HfTi2B4 (Immm)

The starting structure is a calculated one, made by putting other elements into a structure from the Materials Project or the Crystallography Open Database and relaxing it with the learned potential PET-OMat.

Structure relaxed by r2SCAN in our DFT code. Also run on that structure: the hybrid HSE06 (our DFT code). Relaxed separately: PBEsol (our DFT code) and the machine-learned potential PET-OMAD-S.

Computing times, on virtual CPUs of a shared AMD EPYC server
Method | k-points | One run
r2SCAN (our DFT code) | 12×12×12 | 80 s on 1 CPU
r2SCAN (VASP) | 12×12×12 | not given
PBEsol (our DFT code) | 12×12×12 | 42 s on 1 CPU
r2SCAN+SOC (our DFT code) | 12×12×12 | 94 s on 2 CPUs
HSE06 (our DFT code) | 11×11×11 | 86 s on 8 CPUs
HSEsol (our DFT code) | 11×11×11 | 38 s on 8 CPUs
PET-OMAD-S | n/a | under 1 s on 1 CPU
PBEsol+DMFT (w2dynamics) | 12×12×12 | not given
One run is the wall time to compute the 7-atom cell from scratch, at fixed geometry with those k-points, plus any analysis of its bands, orbitals and charges, which differs between methods. DMFT's k-points and times are for primitive cells, which can have fewer atoms, and one run covers its bands and all the iterations of its loop.

HSE06 tends to make a metal's bands too wide and its moments too large, so a GGA is often nearer to measurement. The density of states is a broadened average over interpolated bands, and can be 20% or more from the value at the Fermi level itself.

The crystal is orthorhombic (Immm). Its primitive cell in extended XYZ format, in Å:
7
Lattice="-3.088 0 0 0 -3.3617 0 -1.544 -1.6809 6.9571" pbc="T T T"
B -3.088 -3.362 6.017
B -1.544 -1.681 0.94
B -1.544 -3.362 5.075
B -3.088 -1.681 1.882
Ti -1.544 -3.362 2.596
Ti -3.088 -1.681 4.361
Hf 0 0 0

At 0 K, PBEsol finds no imaginary vibration at the zone centre.

Property | Method and value
Formation energy (eV/atom) | r2SCAN gives −0.969, PBEsol gives −0.968, PET-OMAD-S gives −0.958
Volume per atom (Å³) | r2SCAN gives 10.32, PBEsol gives 10.14, PET-OMAD-S gives 10.14
Bulk modulus (GPa) | PBEsol gives 235, PET-OMAD-S gives 205
Density of states at E_F (states/eV per atom) | r2SCAN gives 0.29, HSE06 gives 0.21, PBEsol gives 0.32
Shear modulus (GPa) | PBEsol gives 221, PET-OMAD-S gives 179
Debye temperature from elasticity (K) | PBEsol gives 823, PET-OMAD-S gives 743
Highest phonon at Γ (cm⁻¹) | PBEsol gives 799, PET-OMAD-S gives 746

It has no band gap in r2SCAN, and the states at the Fermi level are mainly Ti d. It has none in HSE06 or HSEsol either. Dynamical mean-field theory (PBEsol+DMFT in w2dynamics; U = 3.7 eV and J = 0.57 eV on Ti d) describes the paramagnet at 600 K. Such results depend on U and J. The paramagnet is a Fermi liquid. It has a mass enhancement of 1.1 and no large unscreened d moment.